Relaxed structures: PdAuSn8

In PdAuSn8, every Sn atom was replaced by In or Bi. Each began in the structure of PdAuSn8, and the atoms and the lattice relaxed within its symmetry.

PdAuBi8 (C222), held on the lattice of PdAuSn8, relaxed in PBEsol (VASP):
{"group": "C222", "cell": {"a": 6.463, "b": 11.512, "c": 6.499}, "sites": [["Au", "2c", 0, 0.5, 0.5], ["Bi", "8l", 0.1559, 0.1306, 0.6744], ["Bi", "8l", 0.1663, 0.3706, 0.1639], ["Pd", "2a", 0, 0, 0]]}
